Relaxed structures: YMnPt6

In YMnPt6, one Pt atom in 24 (next to 4 Mn and 8 Pt) was replaced by Cu, Zn or Ag. All runs used one cell of 32 atoms, in which the atoms and the lattice relaxed.

YMnPt6 (P4/mmm), spin-polarized, relaxed in HSE06 (doubtful):
{"group": "P4/mmm", "cell": {"a": 4.013, "c": 8.008}, "sites": [["Mn", "1b", 0, 0, 0.5], ["Pt", "1c", 0.5, 0.5, 0], ["Pt", "1d", 0.5, 0.5, 0.5], ["Pt", "4i", 0, 0.5, 0.2625], ["Y", "1a", 0, 0, 0]]}

Cu substituting for Pt (next to 4 Mn and 8 Pt) in YMnPt6 (P4/mmm), 1 in 24, spin-polarized, relaxed in r2SCAN:
{"group": "I4/mmm", "cell": {"a": 8.029, "c": 15.911}, "sites": [["Cu", "2b", 0, 0, 0.5], ["Mn", "8h", 0.2492, 0.2492, 0], ["Pt", "2a", 0, 0, 0], ["Pt", "4c", 0, 0.5, 0], ["Pt", "4d", 0, 0.5, 0.25], ["Pt", "4e", 0, 0, 0.2507], ["Pt", "16n", 0, 0.2462, 0.3842], ["Pt", "16n", 0, 0.2506, 0.118], ["Y", "8f", 0.25, 0.25, 0.25]]}

Cu substituting for Pt (next to 4 Mn and 8 Pt) in YMnPt6 (P4/mmm), 1 in 24, spin-polarized, relaxed in PBEsol:
{"group": "I4/mmm", "cell": {"a": 7.949, "c": 15.796}, "sites": [["Cu", "2a", 0, 0, 0], ["Mn", "8h", 0.2493, 0.2493, 0.5], ["Pt", "2b", 0, 0, 0.5], ["Pt", "4c", 0, 0.5, 0], ["Pt", "4d", 0, 0.5, 0.25], ["Pt", "4e", 0, 0, 0.249], ["Pt", "16n", 0, 0.2467, 0.1157], ["Pt", "16n", 0, 0.2505, 0.382], ["Y", "8f", 0.25, 0.25, 0.25]]}

Cu substituting for Pt (next to 4 Mn and 8 Pt) in YMnPt6 (P4/mmm), 1 in 24, spin-polarized, relaxed in HSE06:
{"group": "I4/mmm", "cell": {"a": 8.042, "c": 15.872}, "sites": [["Cu", "2a", 0, 0, 0], ["Mn", "8h", 0.2491, 0.2491, 0.5], ["Pt", "2b", 0, 0, 0.5], ["Pt", "4c", 0, 0.5, 0], ["Pt", "4d", 0, 0.5, 0.25], ["Pt", "4e", 0, 0, 0.2493], ["Pt", "16n", 0, 0.2467, 0.117], ["Pt", "16n", 0, 0.2504, 0.3813], ["Y", "8f", 0.25, 0.25, 0.25]]}

Zn substituting for Pt (next to 4 Mn and 8 Pt) in YMnPt6 (P4/mmm), 1 in 24, spin-polarized, relaxed in r2SCAN:
{"group": "I4/mmm", "cell": {"a": 8.045, "c": 15.901}, "sites": [["Mn", "8h", 0.2462, 0.2462, 0.5], ["Pt", "2b", 0, 0, 0.5], ["Pt", "4c", 0, 0.5, 0], ["Pt", "4d", 0, 0.5, 0.25], ["Pt", "4e", 0, 0, 0.2489], ["Pt", "16n", 0, 0.2469, 0.1154], ["Pt", "16n", 0, 0.2507, 0.3817], ["Y", "8f", 0.25, 0.25, 0.25], ["Zn", "2a", 0, 0, 0]]}

Zn substituting for Pt (next to 4 Mn and 8 Pt) in YMnPt6 (P4/mmm), 1 in 24, spin-polarized, relaxed in PBEsol:
{"group": "I4/mmm", "cell": {"a": 7.966, "c": 15.783}, "sites": [["Mn", "8h", 0.2466, 0.2466, 0.5], ["Pt", "2b", 0, 0, 0.5], ["Pt", "4c", 0, 0.5, 0], ["Pt", "4d", 0, 0.5, 0.25], ["Pt", "4e", 0, 0, 0.2487], ["Pt", "16n", 0, 0.2475, 0.1155], ["Pt", "16n", 0, 0.2504, 0.3819], ["Y", "8f", 0.25, 0.25, 0.25], ["Zn", "2a", 0, 0, 0]]}

Zn substituting for Pt (next to 4 Mn and 8 Pt) in YMnPt6 (P4/mmm), 1 in 24, spin-polarized, relaxed in HSE06:
{"group": "I4/mmm", "cell": {"a": 8.05, "c": 15.875}, "sites": [["Mn", "8h", 0.2461, 0.2461, 0.5], ["Pt", "2b", 0, 0, 0.5], ["Pt", "4c", 0, 0.5, 0], ["Pt", "4d", 0, 0.5, 0.25], ["Pt", "4e", 0, 0, 0.2496], ["Pt", "16n", 0, 0.247, 0.1165], ["Pt", "16n", 0, 0.251, 0.3813], ["Y", "8f", 0.25, 0.25, 0.25], ["Zn", "2a", 0, 0, 0]]}

Ag substituting for Pt (next to 4 Mn and 8 Pt) in YMnPt6 (P4/mmm), 1 in 24, spin-polarized, relaxed in r2SCAN:
{"group": "I4/mmm", "cell": {"a": 8.036, "c": 16.038}, "sites": [["Ag", "2b", 0, 0, 0.5], ["Mn", "8h", 0.2476, 0.2476, 0], ["Pt", "2a", 0, 0, 0], ["Pt", "4c", 0, 0.5, 0], ["Pt", "4d", 0, 0.5, 0.25], ["Pt", "4e", 0, 0, 0.2504], ["Pt", "16n", 0, 0.25, 0.1181], ["Pt", "16n", 0, 0.2506, 0.3811], ["Y", "8f", 0.25, 0.25, 0.25]]}

Ag substituting for Pt (next to 4 Mn and 8 Pt) in YMnPt6 (P4/mmm), 1 in 24, spin-polarized, relaxed in PBEsol:
{"group": "I4/mmm", "cell": {"a": 7.96, "c": 15.9}, "sites": [["Ag", "2a", 0, 0, 0], ["Mn", "8h", 0.2475, 0.2475, 0.5], ["Pt", "2b", 0, 0, 0.5], ["Pt", "4c", 0, 0.5, 0], ["Pt", "4d", 0, 0.5, 0.25], ["Pt", "4e", 0, 0, 0.2494], ["Pt", "16n", 0, 0.2499, 0.382], ["Pt", "16n", 0, 0.2508, 0.1185], ["Y", "8f", 0.25, 0.25, 0.25]]}

Ag substituting for Pt (next to 4 Mn and 8 Pt) in YMnPt6 (P4/mmm), 1 in 24, spin-polarized, relaxed in HSE06:
{"group": "I4/mmm", "cell": {"a": 8.049, "c": 15.993}, "sites": [["Ag", "2b", 0, 0, 0.5], ["Mn", "8h", 0.2475, 0.2475, 0], ["Pt", "2a", 0, 0, 0], ["Pt", "4c", 0, 0.5, 0], ["Pt", "4d", 0, 0.5, 0.25], ["Pt", "4e", 0, 0, 0.2506], ["Pt", "16n", 0, 0.2497, 0.1189], ["Pt", "16n", 0, 0.2509, 0.3803], ["Y", "8f", 0.25, 0.25, 0.25]]}
